Relaxed structures: CdZnSSe

One point defect at a time was put into CdZnSSe: Zn vacancy; Cd-on-Zn antisite; Zn-on-Cd antisite. The perfect cell has 28 atoms. Its lattice was held, and the atoms relaxed.

A neutral Zn vacancy in CdZnSSe (R3m), 28-atom cell, spin-polarized, relaxed in PBEsol (GPAW):
{"group": "R3", "cell": {"a": 10.701, "c": 19.855}, "sites": [["Cd", "3a", 0, 0, 0.4262], ["Cd", "9b", 0.0445, 0.8163, 0.0912], ["Cd", "9b", 0.1417, 0.4278, 0.4289], ["S", "3a", 0, 0, 0.039], ["S", "9b", 0.047, 0.8093, 0.7152], ["S", "9b", 0.1431, 0.4278, 0.0482], ["Se", "3a", 0, 0, 0.5588], ["Se", "9b", 0.0471, 0.8087, 0.2248], ["Se", "9b", 0.1475, 0.4348, 0.5602], ["Zn", "9b", 0.053, 0.8106, 0.5983], ["Zn", "9b", 0.1383, 0.4246, 0.9313]]}

A neutral Cd-on-Zn antisite in CdZnSSe (R3m), 28-atom cell, relaxed in PBEsol (GPAW):
{"group": "R3", "cell": {"a": 10.701, "c": 19.855}, "sites": [["Cd", "3a", 0, 0, 0.4267], ["Cd", "3a", 0, 0, 0.93], ["Cd", "9b", 0.048, 0.8071, 0.0946], ["Cd", "9b", 0.1411, 0.4263, 0.4247], ["S", "3a", 0, 0, 0.0555], ["S", "9b", 0.0476, 0.8099, 0.7148], ["S", "9b", 0.145, 0.429, 0.0471], ["Se", "3a", 0, 0, 0.5584], ["Se", "9b", 0.0448, 0.8067, 0.226], ["Se", "9b", 0.1313, 0.4136, 0.5559], ["Zn", "9b", 0.045, 0.8101, 0.5988], ["Zn", "9b", 0.1432, 0.4324, 0.9311]]}

A neutral Zn-on-Cd antisite in CdZnSSe (R3m), 28-atom cell, relaxed in PBEsol (GPAW):
{"group": "R3", "cell": {"a": 10.701, "c": 19.855}, "sites": [["Cd", "9b", 0.0496, 0.8078, 0.6637], ["Cd", "9b", 0.1422, 0.4247, 0.9985], ["S", "3a", 0, 0, 0.6203], ["S", "9b", 0.0498, 0.8129, 0.2851], ["S", "9b", 0.154, 0.4429, 0.6221], ["Se", "3a", 0, 0, 0.1217], ["Se", "9b", 0.0477, 0.8088, 0.7964], ["Se", "9b", 0.1405, 0.4285, 0.1311], ["Zn", "3a", 0, 0, 0.5036], ["Zn", "3a", 0, 0, 0.9959], ["Zn", "9b", 0.0479, 0.8127, 0.168], ["Zn", "9b", 0.1453, 0.4319, 0.5047]]}
